Relaxed structures: HfS2

One point defect at a time was put into strained HfS2: S vacancy; H interstitial. The perfect cell has 27 atoms. Its lattice was held, and the atoms relaxed.

HfS2 (P-3m1), under +3% of biaxial strain in the (0001) plane, relaxed in PBE+D3(BJ) (GPAW):
{"group": "P-3m1", "cell": {"a": 3.706, "c": 5.689}, "sites": [["Hf", "1a", 0, 0, 0], ["S", "2d", "1/3", "2/3", 0.2476]]}

A neutral S vacancy in HfS2 (P-3m1), under +3% of biaxial strain in the (0001) plane, 27-atom cell, relaxed in PBE+D3(BJ) (GPAW):
{"group": "R3m", "cell": {"a": 11.119, "c": 17.068}, "sites": [["Hf", "9b", 0.0805, 0.5403, 0.2122], ["Hf", "9b", 0.11, 0.2201, 0.2227], ["Hf", "9b", 0.1108, 0.2216, 0.8942], ["S", "3a", 0, 0, 0.3067], ["S", "3a", 0, 0, 0.9765], ["S", "9b", 0.2077, 0.1038, 0.8006], ["S", "9b", 0.2132, 0.1066, 0.4787], ["S", "9b", 0.2215, 0.443, 0.8075], ["S", "18c", 0.0029, 0.3303, 0.6385]]}

A neutral H interstitial in HfS2 (P-3m1), under +3% of biaxial strain in the (0001) plane, 27-atom cell, spin-polarized, relaxed in PBE+D3(BJ) (GPAW):
{"group": "R3m", "cell": {"a": 11.119, "c": 17.068}, "sites": [["H", "3a", 0, 0, 0.3769], ["Hf", "9b", 0.0987, 0.5494, 0.882], ["Hf", "9b", 0.1101, 0.5551, 0.2237], ["Hf", "9b", 0.1107, 0.2215, 0.8855], ["S", "3a", 0, 0, 0.297], ["S", "3a", 0, 0, 0.6386], ["S", "3a", 0, 0, 0.9687], ["S", "9b", 0.2157, 0.1079, 0.4691], ["S", "9b", 0.2202, 0.1101, 0.1377], ["S", "9b", 0.2212, 0.4423, 0.4707], ["S", "18c", 0, 0.3316, 0.3028]]}
